Monoclinic MnCrSi from first principles

This crystal was derived from MnFeSi (P3m1) by replacing Fe by Cr.

The geometry is from PBEsol (420 eV cutoff) under symmetry constraints. Single-point runs followed with the hybrid HSE06. Values from the machine-learned potential PET-OMat-S and r2SCAN follow a separate relaxation.

Computing times, on virtual CPUs of a shared AMD EPYC server
Method | k-points | One run
PBEsol | 9×9×9 | 1.8 min on 6 CPUs
r2SCAN | 9×9×9 | 2.6 min on 4 CPUs
HSE06 | 5×5×5 | 2.8 min on 6 CPUs
HSEsol | 5×5×5 | 2.8 min on 6 CPUs
PET-OMat-S | n/a | under 1 s on 1 CPU
PBEsol+DMFT (w2dynamics) | 10×10×8 | not given
One run is the wall time to compute the 12-atom cell from scratch, at fixed geometry with those k-points, plus any analysis of its bands, orbitals and charges, which differs between methods. DMFT's k-points and times are for primitive cells, which can have fewer atoms, and one run covers its bands and all the iterations of its loop.

The formation energy's elemental references include antiferromagnetic fcc Mn. The density of states is a broadened average over interpolated bands, and can be 20% or more from the value at the Fermi level itself. Bulk MnCrSi was computed with one antiparallel order, which can lower its symmetry. At its relaxed geometry under PBEsol, the parallel order ends within 15 meV per magnetic atom, so the true order is left open. A review of the runs doubts the spin moment per atom from r2SCAN, HSE06 and HSEsol, as the run may have ended in a false, metastable or unconverged electronic or spin state.

The crystal is monoclinic (Cm). Its primitive cell in extended XYZ format, in Å:
12
Lattice="-3.9939 0 0 1.997 -3.4515 -4.7937 1.997 -3.5158 4.8395" pbc="T T T"
Si -1.997 -1.147 -1.533
Si 1.997 -5.81 1.457
Si 0 -4.634 -1.513
Si 0 -2.323 1.437
Mn 1.997 -3.464 -4.707
Mn 0 -4.653 0.846
Mn 1.997 -3.497 0.112
Mn -1.997 -1.17 0.824
Cr -1.997 -3.457 -2.334
Cr 0 -2.322 -0.956
Cr -1.997 -3.491 2.478
Cr 1.997 -5.802 -0.933

Property | Method and value
Formation energy (eV/atom) | PET-OMat-S gives −0.247
Spin moment per atom (μB) | r2SCAN gives 0.67, HSE06 gives 0.81
Volume per atom (Å³) | PET-OMat-S gives 11.81
Bulk modulus (GPa) | PET-OMat-S gives 145
Density of states within 0.4 eV of E_F (states/eV per atom) | r2SCAN gives 0.47

Dynamical mean-field theory (PBEsol+DMFT in w2dynamics; U = 4.5 eV and J = 0.7 eV on Cr d; U = 6 eV and J = 0.76 eV on Mn d) describes the paramagnet at 600 K. Such results depend on U and J. The paramagnet is a bad metal, in which d electrons of Mn scatter too strongly to form quasiparticles, so it has no mass enhancement. It has unscreened d moments of up to 2.1 μB.

At 0 K, PET-OMat-S finds no imaginary vibration at the zone centre.